Relaxed structures: La2Al3In

Biaxial strain was applied to La2Al3In in the (001) plane. Positive strain is tensile. Indices refer to the conventional cell of the ordered crystal (Pmm2). On the hexagonal axes of the simpler crystal in which Al and In aren't told apart, (001) is of the type {10-10}. The atoms and the rest of the lattice relaxed, so that the only stress is the imposed one.

La2Al3In (Pmm2), -2% biaxial strain in the (001) plane, relaxed in PBEsol:
{"group": "Pmm2", "cell": {"a": 3.747, "b": 4.598, "c": 8.24}, "sites": [["Al", "1c", 0.5, 0, 0.1669], ["Al", "1c", 0.5, 0, 0.8412], ["Al", "1d", 0.5, 0.5, 0.327], ["In", "1d", 0.5, 0.5, 0.6667], ["La", "1a", 0, 0, 0.4917], ["La", "1b", 0, 0.5, 0.0066]]}

La2Al3In (Pmm2), -1% biaxial strain in the (001) plane, relaxed in PBEsol:
{"group": "Pmm2", "cell": {"a": 3.785, "b": 4.645, "c": 8.19}, "sites": [["Al", "1c", 0.5, 0, 0.167], ["Al", "1c", 0.5, 0, 0.8409], ["Al", "1d", 0.5, 0.5, 0.327], ["In", "1d", 0.5, 0.5, 0.6665], ["La", "1a", 0, 0, 0.4924], ["La", "1b", 0, 0.5, 0.0063]]}

La2Al3In (Pmm2), +1% biaxial strain in the (001) plane, relaxed in PBEsol:
{"group": "Pmm2", "cell": {"a": 3.862, "b": 4.739, "c": 8.105}, "sites": [["Al", "1c", 0.5, 0, 0.1675], ["Al", "1c", 0.5, 0, 0.8402], ["Al", "1d", 0.5, 0.5, 0.3267], ["In", "1d", 0.5, 0.5, 0.6662], ["La", "1a", 0, 0, 0.4936], ["La", "1b", 0, 0.5, 0.0057]]}

La2Al3In (Pmm2), +2% biaxial strain in the (001) plane, relaxed in PBEsol:
{"group": "Pmm2", "cell": {"a": 3.9, "b": 4.786, "c": 8.068}, "sites": [["Al", "1c", 0.5, 0, 0.1679], ["Al", "1c", 0.5, 0, 0.8399], ["Al", "1d", 0.5, 0.5, 0.3263], ["In", "1d", 0.5, 0.5, 0.6662], ["La", "1a", 0, 0, 0.4942], ["La", "1b", 0, 0.5, 0.0054]]}

La2Al3In (Pmm2), +2% biaxial strain in the (001) plane, other dimensions held, relaxed in PBEsol:
{"group": "Pmm2", "cell": {"a": 3.9, "b": 4.786, "c": 8.145}, "sites": [["Al", "1c", 0.5, 0, 0.1677], ["Al", "1c", 0.5, 0, 0.8402], ["Al", "1d", 0.5, 0.5, 0.3265], ["In", "1d", 0.5, 0.5, 0.6662], ["La", "1a", 0, 0, 0.4938], ["La", "1b", 0, 0.5, 0.0056]]}
